Computed properties of Na2HgCl2Br2 (C2)

This crystal was derived from Ag2HgCl2Br2 (C2) by replacing Ag by Na.

Structure relaxed by r2SCAN in our DFT code. Relaxed separately: PBEsol (our DFT code) and the machine-learned potential PET-OMAD-S+D3(BJ).

Computing times, on virtual CPUs of a shared AMD EPYC server
Method | k-points | One run
r2SCAN (our DFT code) | 5×5×6 | 68 s on 1 CPU
PBEsol (our DFT code) | 5×5×6 | 53 s on 1 CPU
LAK (VASP) | 5×5×6 | not given
MVS (VASP) | 5×5×6 | not given
PET-OMAD-S+D3(BJ) | n/a | under 1 s on 1 CPU
One run is the wall time to compute the 7-atom cell from scratch, at fixed geometry with those k-points, plus any analysis of its bands, orbitals and charges, which differs between methods.

The cell's proportions changed by 74% as it relaxed. Spin-orbit coupling is left out of the properties listed below, though the crystal holds Hg. The formation energy's elemental references include the Br2 molecule.

data_Na2HgCl2Br2
_symmetry_space_group_name_H-M 'C2'
_symmetry_Int_Tables_number 5
_cell_length_a 7.806
_cell_length_b 13.66
_cell_length_c 4.13
_cell_angle_alpha 90
_cell_angle_beta 114.54
_cell_angle_gamma 90
loop_
_atom_site_label
_atom_site_fract_x
_atom_site_fract_y
_atom_site_fract_z
Cl1 0.2307 0.3895 0.3634
Br1 0.2445 0.1301 0.0988
Na1 0 0.9505 0
Na2 0 0.2582 0.5
Hg1 0 0.5286 0

Property | Method and value
Band gap (eV) | r2SCAN gives 2.57, PBEsol gives 2.07
Formation energy (eV/atom) | r2SCAN gives −1.397, PBEsol gives −1.235, PET-OMAD-S+D3(BJ) gives −1.303
Volume per atom (Å³) | r2SCAN gives 28.62, PBEsol gives 27.88, PET-OMAD-S+D3(BJ) gives 25.65
Harmonic-mean electron mass (m_e) | r2SCAN gives 0.462, PBEsol gives 0.391

In r2SCAN the gap is direct; the valence edge is mainly Br p; the conduction edge is mainly Hg s and Na s. MVS in the program VASP disagrees on the band gap, giving 3.39 eV. The hybrid HSE06 in our DFT code has no result, as it relaxes the crystal to another structure. Hartree-Fock in our DFT code has no result, as its cell changes shape by over a third as it relaxes.

At 0 K, r2SCAN finds it unstable, with imaginary vibration at the zone centre (down to 36i cm⁻¹).